Relaxed structures: LaAuGe

In LaAuGe, every Ge atom was replaced by Ga or Sn. Each began in the structure of LaAuGe, and the atoms and the lattice relaxed within its symmetry.

LaAuGe (P63mc), relaxed in r2SCAN+D3(BJ)-ATM (our DFT code):
{"group": "P6_3mc", "cell": {"a": 4.481, "c": 8.146}, "sites": [["Au", "2b", "1/3", "2/3", 0.2468], ["Ge", "2b", "1/3", "2/3", 0.7816], ["La", "2a", 0, 0, 0.0086]]}

LaAuGe (P63mc), relaxed in vdW-DF-C09 (SIESTA):
{"group": "P6_3mc", "cell": {"a": 4.527, "c": 7.826}, "sites": [["Au", "2b", "1/3", "2/3", 0.238], ["Ge", "2b", "1/3", "2/3", 0.7913], ["La", "2a", 0, 0, 0.0078]]}

LaAuGa (P63/mmc), unstable to distortion according to a learned potential, relaxed in r2SCAN+D3(BJ)-ATM (our DFT code):
{"group": "P6_3/mmc", "cell": {"a": 4.597, "c": 7.693}, "sites": [["Au", "2c", "1/3", "2/3", 0.25], ["Ga", "2d", "1/3", "2/3", 0.75], ["La", "2a", 0, 0, 0]]}

LaAuGa (P63/mmc), unstable to distortion according to a learned potential, relaxed in vdW-DF-C09 (SIESTA):
{"group": "P6_3/mmc", "cell": {"a": 4.625, "c": 7.407}, "sites": [["Au", "2c", "1/3", "2/3", 0.25], ["Ga", "2d", "1/3", "2/3", 0.75], ["La", "2a", 0, 0, 0]]}

LaAuSn (P63mc), relaxed in r2SCAN+D3(BJ)-ATM (our DFT code):
{"group": "P6_3mc", "cell": {"a": 4.752, "c": 7.978}, "sites": [["Au", "2b", "1/3", "2/3", 0.2212], ["La", "2a", 0, 0, 0.0197], ["Sn", "2b", "1/3", "2/3", 0.7961]]}

LaAuSn (P63mc), relaxed in vdW-DF-C09 (SIESTA):
{"group": "P6_3mc", "cell": {"a": 4.778, "c": 7.719}, "sites": [["Au", "2b", "1/3", "2/3", 0.2163], ["La", "2a", 0, 0, 0.0212], ["Sn", "2b", "1/3", "2/3", 0.7996]]}

LaAuSn (P63mc), held on the lattice of LaAuGe, relaxed in PBEsol (our DFT code):
{"group": "P6_3mc", "cell": {"a": 4.478, "c": 7.935}, "sites": [["Au", "2b", "1/3", "2/3", 0.2227], ["La", "2a", 0, 0, 0.0183], ["Sn", "2b", "1/3", "2/3", 0.7961]]}

LaAuSn (P63mc), held on the lattice of LaAuGe, relaxed in r2SCAN+D3(BJ)-ATM (our DFT code):
{"group": "P6_3mc", "cell": {"a": 4.481, "c": 8.148}, "sites": [["Au", "2b", "1/3", "2/3", 0.2282], ["La", "2a", 0, 0, 0.0167], ["Sn", "2b", "1/3", "2/3", 0.7922]]}

LaAuSn (P63mc), held on the lattice of LaAuGe, relaxed in vdW-DF-C09 (SIESTA):
{"group": "P6_3mc", "cell": {"a": 4.527, "c": 7.826}, "sites": [["Au", "2b", "1/3", "2/3", 0.2202], ["La", "2a", 0, 0, 0.0182], ["Sn", "2b", "1/3", "2/3", 0.7987]]}
